Relaxed structures: MoN

In MoN, one N atom in 18 was replaced by C, O or P. All runs used one cell of 36 atoms, in which the atoms and the lattice relaxed.

MoN (P3m1), relaxed in PBE (Quantum ESPRESSO):
{"group": "P3m1", "cell": {"a": 2.874, "c": 2.849}, "sites": [["Mo", "1a", 0, 0, 0.4998], ["N", "1c", "2/3", "1/3", 0.0002]]}

C substituting for N in MoN (P3m1), 1 in 18, relaxed in PBE (Quantum ESPRESSO):
{"group": "R3m", "cell": {"a": 8.629, "c": 17.077}, "sites": [["C", "3a", 0, 0, 0.8891], ["Mo", "9b", 0.1109, 0.2218, 0.6391], ["Mo", "9b", 0.111, 0.222, 0.8059], ["Mo", "9b", 0.111, 0.2221, 0.4723], ["Mo", "9b", 0.111, 0.5555, 0.9723], ["Mo", "9b", 0.1111, 0.5555, 0.6385], ["Mo", "9b", 0.1111, 0.2222, 0.1388], ["N", "3a", 0, 0, 0.0555], ["N", "3a", 0, 0, 0.2218], ["N", "3a", 0, 0, 0.3884], ["N", "3a", 0, 0, 0.5555], ["N", "3a", 0, 0, 0.7226], ["N", "18c", 0.0003, 0.334, 0.8889], ["N", "18c", 0.0007, 0.3339, 0.3889]]}

O substituting for N in MoN (P3m1), 1 in 18, relaxed in PBE (Quantum ESPRESSO):
{"group": "R3m", "cell": {"a": 8.621, "c": 17.277}, "sites": [["Mo", "9b", 0.104, 0.552, 0.4687], ["Mo", "9b", 0.1046, 0.5523, 0.6413], ["Mo", "9b", 0.108, 0.554, 0.1387], ["Mo", "9b", 0.1085, 0.5542, 0.8064], ["Mo", "9b", 0.1105, 0.5553, 0.9718], ["Mo", "9b", 0.1109, 0.2219, 0.6379], ["N", "3a", 0, 0, 0.0657], ["N", "3a", 0, 0, 0.2289], ["N", "3a", 0, 0, 0.3942], ["N", "3a", 0, 0, 0.5606], ["N", "3a", 0, 0, 0.7307], ["N", "18c", 0.0003, 0.3307, 0.8847], ["N", "18c", 0.0012, 0.3335, 0.3844], ["O", "3a", 0, 0, 0.9109]]}

P substituting for N in MoN (P3m1), 1 in 18, relaxed in PBE (Quantum ESPRESSO):
{"group": "R3m", "cell": {"a": 8.708, "c": 17.213}, "sites": [["Mo", "9b", 0.0938, 0.5469, 0.6422], ["Mo", "9b", 0.0966, 0.5483, 0.4687], ["Mo", "9b", 0.1091, 0.5546, 0.9722], ["Mo", "9b", 0.1101, 0.5551, 0.8066], ["Mo", "9b", 0.1107, 0.2214, 0.4719], ["Mo", "9b", 0.1109, 0.2219, 0.6382], ["N", "3a", 0, 0, 0.0638], ["N", "3a", 0, 0, 0.2247], ["N", "3a", 0, 0, 0.39], ["N", "3a", 0, 0, 0.5531], ["N", "3a", 0, 0, 0.7144], ["N", "18c", 0.0007, 0.3367, 0.0554], ["N", "18c", 0.0007, 0.3374, 0.8887], ["P", "3a", 0, 0, 0.8895]]}
